Relaxed structures: La4Zn3Ga

Films of La4Zn3Ga with (11-20) faces were cut to different thicknesses. Each has the bulk's composition, and bare surfaces. Indices refer to the conventional cell of the ordered crystal (R-3m). On the cubic axes of the simpler crystal in which Zn and Ga aren't told apart, (11-20) is of the type {110}. The in-plane lattice was held at the bulk's, and all atoms relaxed.

The (11-20) surface of La4Zn3Ga (R-3m), 5.2 Å film, relaxed in r2SCAN:
16
Lattice="9.212 0.001 0 -3.0643 8.6757 0 0 0 15.6106" pbc="T T F"
La 4.576 3.206 6.286
La 1.572 5.471 6.286
La 7.64 1.047 6.399
La -1.493 7.63 6.399
Ga 4.606 0.001 6.805
Zn 1.561 2.176 6.793
Zn -1.532 4.338 6.822
Zn 4.586 6.501 6.793
Zn 0 0 8.789
Zn 6.118 2.163 8.818
Ga 3.074 4.338 8.806
Zn 0.029 6.514 8.818
La 0.039 3.292 9.212
La 6.108 5.385 9.212
La 3.104 1.133 9.325
La 3.044 7.543 9.325

The (11-20) surface of La4Zn3Ga (R-3m), 5.2 Å film, relaxed in PBEsol:
16
Lattice="9.0514 0 0 -3.0118 8.5271 0 0 0 15.6106" pbc="T T F"
La 4.5 3.166 6.285
La 1.54 5.361 6.285
La 7.513 1.041 6.384
La -1.473 7.486 6.384
Ga 4.526 0 6.821
Zn 1.538 2.128 6.835
Zn -1.506 4.264 6.848
Zn 4.502 6.399 6.835
Zn 0 0 8.762
Zn 6.008 2.136 8.775
Ga 3.02 4.264 8.79
Zn 0.032 6.391 8.775
La 0.033 3.223 9.227
La 6.007 5.304 9.227
La 3.046 1.098 9.326
La 2.994 7.429 9.326

The (11-20) surface of La4Zn3Ga (R-3m), 7.8 Å film, relaxed in r2SCAN (doubtful: the cell's symmetry or starting geometry may have kept it from a lower structure):
24
Lattice="9.212 0.001 0 -3.0643 8.6757 0 0 0 18.2212" pbc="T T F"
Ga 4.606 0.001 6.493
La 7.642 1.057 6.528
La -1.494 7.619 6.528
Zn 1.529 2.168 6.564
La 4.597 3.22 6.572
La 1.551 5.457 6.572
Zn 4.619 6.508 6.564
Zn -1.532 4.338 6.669
Zn 0 0 9.111
La 3.088 1.049 9.111
Zn 6.258 2.243 9.111
La 0.04 3.208 9.111
Ga 3.074 4.338 9.111
La 6.108 5.468 9.111
Zn -0.11 6.434 9.111
La 3.06 7.628 9.111
La 4.597 3.22 11.649
Zn -1.532 4.338 11.552
La 1.551 5.457 11.649
Ga 4.606 0.001 11.728
La 7.642 1.057 11.694
Zn 1.529 2.168 11.657
Zn 4.619 6.508 11.657
La -1.494 7.619 11.694

The (11-20) surface of La4Zn3Ga (R-3m), 7.8 Å film, relaxed in PBEsol (doubtful: the cell's symmetry or starting geometry may have kept it from a lower structure):
24
Lattice="9.0514 0 0 -3.0118 8.5271 0 0 0 18.2212" pbc="T T F"
Ga 4.526 0 6.536
La 7.522 1.048 6.563
Zn 1.505 2.131 6.605
La 4.521 3.178 6.599
La 1.518 5.349 6.599
Zn 4.534 6.396 6.605
La -1.482 7.479 6.563
Zn -1.506 4.264 6.67
Zn 0 0 9.111
La 3.032 1.032 9.111
Zn 6.117 2.182 9.111
La 0.022 3.162 9.111
Ga 3.02 4.264 9.111
La 6.018 5.366 9.111
Zn -0.078 6.345 9.111
La 3.007 7.495 9.111
Zn 1.505 2.131 11.616
La 4.521 3.178 11.622
Zn -1.506 4.264 11.551
La 1.518 5.349 11.622
Zn 4.534 6.396 11.616
Ga 4.526 0 11.685
La 7.522 1.048 11.658
La -1.482 7.479 11.658

The (11-20) surface of La4Zn3Ga (R-3m), 10.4 Å film, relaxed in r2SCAN:
32
Lattice="9.212 0.001 0 -3.0643 8.6757 0 0 0 20.8318" pbc="T T F"
La 7.652 1.033 6.372
La 4.582 3.213 6.359
La 1.566 5.464 6.359
La -1.504 7.644 6.372
Ga 4.606 0.001 6.656
Zn 1.561 2.165 6.707
Zn -1.532 4.338 6.713
Zn 4.587 6.512 6.707
Zn 6.215 2.202 8.836
Ga 3.074 4.338 8.834
Zn -0.067 6.475 8.836
Zn 0 0 8.854
La 0.012 3.234 9.298
La 6.135 5.442 9.298
La 3.078 1.066 9.36
La 3.069 7.611 9.36
La 7.668 1.105 11.534
La 4.601 3.273 11.472
La 1.546 5.404 11.472
La -1.52 7.572 11.534
Ga 4.606 0.001 11.998
Zn 1.465 2.137 11.996
Zn -1.532 4.338 11.978
Zn 4.682 6.539 11.996
Zn 0 0 14.119
Zn 6.119 2.174 14.125
Zn 0.029 6.502 14.125
Ga 3.074 4.338 14.176
La 3.098 1.126 14.473
La 0.028 3.306 14.46
La 6.119 5.371 14.46
La 3.049 7.551 14.473

The (11-20) surface of La4Zn3Ga (R-3m), 10.4 Å film, relaxed in PBEsol:
32
Lattice="9.0514 0 0 -3.0118 8.5271 0 0 0 20.8318" pbc="T T F"
La 7.532 1.027 6.406
La 4.506 3.174 6.395
La 1.533 5.354 6.395
La -1.493 7.5 6.406
Ga 4.526 0 6.741
Zn 1.534 2.126 6.785
Zn -1.506 4.264 6.789
Zn 4.506 6.401 6.785
Zn 6.085 2.15 8.837
Ga 3.02 4.264 8.846
Zn -0.045 6.377 8.837
Zn 0 0 8.855
La 0.008 3.182 9.336
La 6.031 5.346 9.336
La 3.02 1.051 9.383
La 3.019 7.476 9.383
La 4.525 3.212 11.449
La 1.514 5.315 11.449
La 7.537 1.082 11.496
La -1.498 7.445 11.496
Ga 4.526 0 11.986
Zn 1.461 2.114 11.995
Zn -1.506 4.264 11.977
Zn 4.579 6.413 11.995
Zn 0 0 14.043
Zn 6.012 2.138 14.047
Zn 0.028 6.389 14.047
Ga 3.02 4.264 14.091
La 3.039 1.09 14.437
La 0.013 3.237 14.426
La 6.026 5.29 14.426
La 3 7.437 14.437

The (11-20) surface of La4Zn3Ga (R-3m), 13.1 Å film, relaxed in r2SCAN (doubtful: the cell's symmetry or starting geometry may have kept it from a lower structure):
40
Lattice="9.212 0.001 0 -3.0643 8.6757 0 0 0 23.4424" pbc="T T F"
La 7.628 1.06 6.437
La -1.48 7.617 6.437
Ga 4.606 0.001 6.508
La 4.588 3.215 6.48
La 1.559 5.461 6.48
Zn 1.527 2.16 6.586
Zn -1.532 4.338 6.602
Zn 4.62 6.517 6.586
Zn 0 0 8.97
Zn 6.225 2.2 9.001
Ga 3.074 4.338 9.041
Zn -0.077 6.477 9.001
La 0.013 3.24 9.13
La 6.135 5.436 9.13
La 3.072 1.075 9.182
La 3.075 7.602 9.182
Ga 4.606 0.001 11.721
La 7.686 1.084 11.721
Zn 1.479 2.173 11.721
La 4.608 3.261 11.721
Zn -1.532 4.338 11.721
La 1.54 5.416 11.721
Zn 4.668 6.503 11.721
La -1.538 7.593 11.721
La 3.072 1.075 14.261
La 0.013 3.24 14.313
La 6.135 5.436 14.313
La 3.075 7.602 14.261
Zn 6.225 2.2 14.441
Ga 3.074 4.338 14.402
Zn -0.077 6.477 14.441
Zn 0 0 14.472
Zn -1.532 4.338 16.84
Ga 4.606 0.001 16.935
Zn 1.527 2.16 16.856
Zn 4.62 6.517 16.856
La 7.628 1.06 17.006
La 4.588 3.215 16.962
La 1.559 5.461 16.962
La -1.48 7.617 17.006

The (11-20) surface of La4Zn3Ga (R-3m), 13.1 Å film, relaxed in PBEsol (doubtful: the cell's symmetry or starting geometry may have kept it from a lower structure):
40
Lattice="9.0514 0 0 -3.0118 8.5271 0 0 0 23.4424" pbc="T T F"
La 7.514 1.048 6.497
La 4.515 3.176 6.536
La 1.524 5.352 6.536
La -1.474 7.479 6.497
Ga 4.526 0 6.608
Zn 1.507 2.123 6.677
Zn -1.506 4.264 6.679
Zn 4.533 6.404 6.677
Zn 0 0 8.998
Zn 6.085 2.142 9.03
Zn -0.046 6.385 9.03
Ga 3.02 4.264 9.066
La 3.012 1.055 9.221
La -0.001 3.187 9.181
La 6.041 5.34 9.181
La 3.028 7.472 9.221
Ga 4.526 0 11.721
La 7.547 1.066 11.721
Zn 1.472 2.145 11.721
La 4.529 3.2 11.721
Zn -1.506 4.264 11.721
La 1.51 5.327 11.721
Zn 4.568 6.382 11.721
La -1.507 7.461 11.721
La 3.012 1.055 14.222
La 3.028 7.472 14.222
La -0.001 3.187 14.261
La 6.041 5.34 14.261
Zn 0 0 14.444
Zn 6.085 2.142 14.413
Ga 3.02 4.264 14.376
Zn -0.046 6.385 14.413
Ga 4.526 0 16.834
Zn 1.507 2.123 16.765
Zn -1.506 4.264 16.763
Zn 4.533 6.404 16.765
La 7.514 1.048 16.946
La 4.515 3.176 16.906
La 1.524 5.352 16.906
La -1.474 7.479 16.946
